Relaxed structures: MgZn5O6

One point defect at a time was put into MgZn5O6: O vacancy (next to 4 Zn); Zn vacancy (site 2 of 3); Zn vacancy (site 3 of 3). The perfect cell has 24 atoms. Its lattice was held, and the atoms relaxed.

A neutral O vacancy (next to 4 Zn) in MgZn5O6 (P2), 24-atom cell, relaxed in r2SCAN (VASP):
23
Lattice="4.5567 0 4.568 -4.5567 0 4.568 2.2783 -6.8347 0" pbc="T T T"
O 1.135 -3.386 1.144
Zn 0.009 -4.56 2.286
Mg 0.032 -0.045 2.27
Zn 2.392 -2.409 2.391
O 1.183 -5.713 3.417
O -1.139 -3.417 3.424
O 1.173 -1.187 3.409
Zn 2.358 -4.464 4.471
Zn 4.477 -2.371 4.471
Zn -2.281 -4.548 4.58
Zn 0.002 -2.287 4.58
Zn -2.278 0 4.588
Zn 2.278 0 4.556
O -1.132 -5.672 5.749
O 3.4 -5.673 5.681
O 1.143 -3.449 5.712
O -1.146 -1.163 5.749
O 3.435 -1.162 5.681
Mg 2.246 -6.789 6.838
Zn 2.269 -2.274 6.854
Zn -0.114 -4.426 6.959
O 1.105 -5.648 7.977
O 1.095 -1.122 7.985

A neutral O vacancy (next to 4 Zn) in MgZn5O6 (P2), 24-atom cell, relaxed in PBEsol (VASP) (doubtful: it relaxed to a cell whose proportions differ from the given one's by over 8%):
23
Lattice="4.5581 0 4.559 -4.5581 0 4.559 2.2791 -6.8387 0" pbc="T T T"
O 1.139 -3.388 1.142
Zn 0.014 -4.562 2.278
Mg 0.028 -0.046 2.269
Zn 2.397 -2.415 2.386
O 1.178 -5.713 3.419
O -1.14 -3.419 3.411
O 1.179 -1.194 3.404
Zn 2.358 -4.462 4.461
Zn 4.479 -2.377 4.461
Zn 2.279 0 4.545
Zn -2.28 -4.548 4.567
Zn 0.001 -2.291 4.567
Zn -2.279 0 4.59
O -1.133 -5.669 5.738
O 3.405 -5.67 5.664
O 1.14 -3.45 5.701
O -1.146 -1.17 5.738
O 3.432 -1.168 5.664
Mg 2.251 -6.793 6.828
Zn 2.265 -2.277 6.837
Zn -0.118 -4.424 6.945
O 1.1 -5.645 7.963
O 1.101 -1.126 7.978

A neutral Zn vacancy (site 2 of 3) in MgZn5O6 (P2), 24-atom cell, spin-polarized, relaxed in r2SCAN (VASP):
23
Lattice="4.5567 0 4.568 -4.5567 0 4.568 2.2783 -6.8347 0" pbc="T T T"
O 1.136 -3.387 1.163
Mg 2.273 -6.816 2.272
Zn -0.004 -4.55 2.289
Zn 2.285 -2.26 2.298
O 1.131 -5.721 3.406
O -1.124 -3.386 3.422
O 1.141 -1.071 3.408
O 3.28 -3.329 3.56
Zn -2.286 -0.031 4.538
Zn 2.277 -4.628 4.56
Zn -2.269 -4.473 4.577
Zn 4.534 -2.27 4.584
Zn 0.02 -2.249 4.553
Zn 2.3 -0.007 4.594
O -1.272 -5.802 5.529
O 1.252 -3.345 5.557
O 3.414 -5.717 5.734
O -1.131 -1.126 5.712
O 3.418 -1.145 5.763
Zn 2.253 -2.314 6.832
Mg 0.01 -0.01 6.862
O 1.128 -1.193 7.969
O 1.296 -5.793 8.165

A neutral Zn vacancy (site 2 of 3) in MgZn5O6 (P2), 24-atom cell, spin-polarized, relaxed in PBEsol (VASP) (doubtful: it relaxed to a cell whose proportions differ from the given one's by over 8%):
23
Lattice="4.5581 0 4.559 -4.5581 0 4.559 2.2791 -6.8387 0" pbc="T T T"
O 1.138 -3.392 1.148
Mg 2.292 -6.816 2.277
Zn 0.002 -4.551 2.279
Zn 2.294 -2.277 2.294
O 1.139 -5.707 3.409
O -1.133 -3.402 3.418
O 1.137 -1.109 3.419
O 3.315 -3.339 3.519
Zn 4.54 -2.279 4.549
Zn -2.292 -0.002 4.546
Zn 2.285 -4.586 4.554
Zn -2.282 -4.524 4.561
Zn 0.014 -2.283 4.57
Zn 2.295 -0.003 4.572
O -1.241 -5.784 5.553
O 1.236 -3.352 5.588
O 3.417 -5.709 5.713
O -1.142 -1.135 5.69
O 3.423 -1.149 5.738
Mg 2.269 -6.833 6.843
Zn 2.258 -2.312 6.822
O 1.141 -1.174 7.957
O 1.245 -5.786 8.12

A neutral Zn vacancy (site 3 of 3) in MgZn5O6 (P2), 24-atom cell, spin-polarized, relaxed in r2SCAN (VASP):
23
Lattice="4.5567 0 4.568 -4.5567 0 4.568 2.2783 -6.8347 0" pbc="T T T"
O 1.134 -3.348 1.128
Zn 0.021 -4.522 2.263
Zn 2.301 -2.279 2.298
Mg -0.009 -0.115 2.285
O 1.287 -5.587 3.242
O -1.139 -3.417 3.424
O 1.14 -1.169 3.445
O 3.417 -3.417 3.465
Zn 2.274 -4.588 4.541
Zn 4.561 -2.247 4.541
Zn -2.28 -4.535 4.593
Zn 0.002 -2.3 4.593
Zn 2.278 0 4.567
O 3.438 -5.667 5.702
O 1.145 -3.487 5.696
O 3.397 -1.168 5.702
O -1.321 -5.58 5.887
O -0.958 -1.255 5.887
Zn 2.257 -2.313 6.831
Mg 2.288 -6.72 6.853
Zn -0.023 -4.555 6.866
O 0.992 -1.247 7.81
O 1.138 -5.666 8.013

A neutral Zn vacancy (site 3 of 3) in MgZn5O6 (P2), 24-atom cell, spin-polarized, relaxed in PBEsol (VASP) (doubtful: it relaxed to a cell whose proportions differ from the given one's by over 8%):
23
Lattice="4.5581 0 4.559 -4.5581 0 4.559 2.2791 -6.8387 0" pbc="T T T"
O 1.123 -3.37 1.133
Zn 0.02 -4.551 2.279
Zn 2.305 -2.281 2.278
Mg 0.003 -0.077 2.278
O 1.266 -5.593 3.274
O -1.14 -3.419 3.411
O 1.149 -1.172 3.433
O 3.419 -3.419 3.457
Zn 2.268 -4.591 4.537
Zn 4.569 -2.248 4.537
Zn -2.277 -4.545 4.58
Zn -0.002 -2.293 4.58
Zn 2.279 0 4.56
O 3.435 -5.675 5.692
O 1.156 -3.468 5.692
O 3.403 -1.163 5.692
O -1.284 -5.578 5.834
O -0.995 -1.26 5.834
Mg 2.276 -6.762 6.837
Zn -0.026 -4.558 6.837
Zn 2.259 -2.288 6.838
O 1.013 -1.246 7.833
O 1.13 -5.666 7.992
